Relaxed structures: MgZr3Ir2NiAl2

In MgZr3Ir2NiAl2, a fraction x of the Al atoms was replaced by Ga. Every composition used one cell of 9 atoms with 2 of these sites, and the atoms and the lattice relaxed.

MgZr3Ir2NiAl2 (Amm2), relaxed in PBEsol:
{"group": "Amm2", "cell": {"a": 3.403, "b": 12.43, "c": 7.197}, "sites": [["Al", "4d", 0, 0.1247, 0.6304], ["Ir", "4d", 0, 0.169, 0.2574], ["Mg", "2a", 0, 0, 0.0003], ["Ni", "2b", 0.5, 0, 0.7354], ["Zr", "2b", 0.5, 0, 0.3551], ["Zr", "4e", 0.5, 0.2059, 0.9571]]}

MgZr3Ir2NiAlGa (Pm), relaxed in PBEsol:
{"group": "Pm", "cell": {"a": 7.216, "b": 3.351, "c": 7.218, "beta": 119.77}, "sites": [["Al", "1a", 0.7584, 0, 0.254], ["Ga", "1a", 0.5028, 0, 0.746], ["Ir", "1a", 0.0836, 0, 0.6608], ["Ir", "1a", 0.4248, 0, 0.3323], ["Mg", "1a", 0.0026, 0, 0.0019], ["Ni", "1b", 0.7348, 0.5, 0.0005], ["Zr", "1b", 0.1657, 0.5, 0.4142], ["Zr", "1b", 0.3584, 0.5, 0.9984], ["Zr", "1b", 0.7494, 0.5, 0.5921]]}

MgZr3Ir2NiGa2 (Amm2), relaxed in PBEsol:
{"group": "Amm2", "cell": {"a": 3.31, "b": 12.604, "c": 7.228}, "sites": [["Ga", "4d", 0, 0.1289, 0.3689], ["Ir", "4d", 0, 0.1667, 0.7456], ["Mg", "2a", 0, 0, 0.997], ["Ni", "2b", 0.5, 0, 0.2663], ["Zr", "2b", 0.5, 0, 0.6369], ["Zr", "4e", 0.5, 0.2056, 0.0452]]}
